Relaxed structures: GeC

In GeC, one C atom in 16 was replaced by B, N or As. All runs used one cell of 32 atoms, in which the atoms and the lattice relaxed.

B substituting for C in GeC (F-43m), 1 in 16, spin-polarized, relaxed in r2SCAN (VASP):
{"group": "I-43m", "cell": {"a": 9.175}, "sites": [["B", "2a", 0, 0, 0], ["C", "6b", 0, 0, 0.5], ["C", "24g", 0.0003, 0.2515, 0.7485], ["Ge", "8c", 0.1264, 0.1264, 0.8736], ["Ge", "24g", 0.1243, 0.1243, 0.3746]]}

B substituting for C in GeC (F-43m), 1 in 16, spin-polarized, relaxed in PBE (GPAW):
{"group": "I-43m", "cell": {"a": 9.269}, "sites": [["B", "2a", 0, 0, 0], ["C", "6b", 0, 0, 0.5], ["C", "24g", 0.0004, 0.2515, 0.7485], ["Ge", "8c", 0.1263, 0.1263, 0.8737], ["Ge", "24g", 0.1243, 0.1243, 0.3746]]}

N substituting for C in GeC (F-43m), 1 in 16, spin-polarized, relaxed in r2SCAN (VASP):
{"group": "I-43m", "cell": {"a": 9.133}, "sites": [["C", "6b", 0, 0, 0.5], ["C", "24g", 0.0006, 0.2493, 0.2493], ["Ge", "8c", 0.1273, 0.1273, 0.8727], ["Ge", "24g", 0.1249, 0.3749, 0.6251], ["N", "2a", 0, 0, 0]]}

N substituting for C in GeC (F-43m), 1 in 16, spin-polarized, relaxed in PBE (GPAW):
{"group": "I-43m", "cell": {"a": 9.229}, "sites": [["C", "6b", 0, 0, 0.5], ["C", "24g", 0.0005, 0.2494, 0.2494], ["Ge", "8c", 0.1273, 0.1273, 0.8727], ["Ge", "24g", 0.1249, 0.3748, 0.6252], ["N", "2a", 0, 0, 0]]}

As substituting for C in GeC (F-43m), 1 in 16, spin-polarized, relaxed in r2SCAN (VASP):
{"group": "I-43m", "cell": {"a": 9.275}, "sites": [["As", "2a", 0, 0, 0], ["C", "6b", 0, 0, 0.5], ["C", "24g", 0.0003, 0.2544, 0.7456], ["Ge", "8c", 0.1438, 0.1438, 0.8562], ["Ge", "24g", 0.1224, 0.1224, 0.3753]]}

As substituting for C in GeC (F-43m), 1 in 16, spin-polarized, relaxed in PBE (GPAW):
{"group": "I-43m", "cell": {"a": 9.369}, "sites": [["As", "2a", 0, 0, 0], ["C", "6b", 0, 0, 0.5], ["C", "24g", 0.0001, 0.2545, 0.7455], ["Ge", "8c", 0.1441, 0.1441, 0.8559], ["Ge", "24g", 0.1224, 0.1224, 0.3753]]}
